Relaxed structures: KFe2As2

Films of KFe2As2 with (101) faces were cut to different thicknesses. Each has the bulk's composition, and bare surfaces. Indices refer to the conventional cell of the ordered crystal (I4/mmm). The in-plane lattice was held at the bulk's, and all atoms relaxed.

KFe2As2 (I4/mmm), spin-polarized, relaxed in PBE (VASP):
{"group": "I4/mmm", "cell": {"a": 3.742, "c": 14.217}, "sites": [["As", "4e", 0, 0, 0.3488], ["Fe", "4d", 0, 0.5, 0.25], ["K", "2a", 0, 0, 0]]}

The (101) surface of KFe2As2 (I4/mmm), 7.2 Å film, spin-polarized, relaxed in PBE (VASP):
10
Lattice="3.7417 0 0 -1.8709 7.3503 0 0 0 19.1425" pbc="T T F"
As 1.871 1.603 6.438
Fe 0 2.74 7.115
K 1.871 6.393 7.522
Fe 1.871 2.504 8.685
As 0 3.916 9.135
As 1.871 0.578 10.008
Fe 0 1.989 10.457
K 1.871 5.451 11.621
Fe 1.871 1.754 12.028
As 0 2.89 12.704
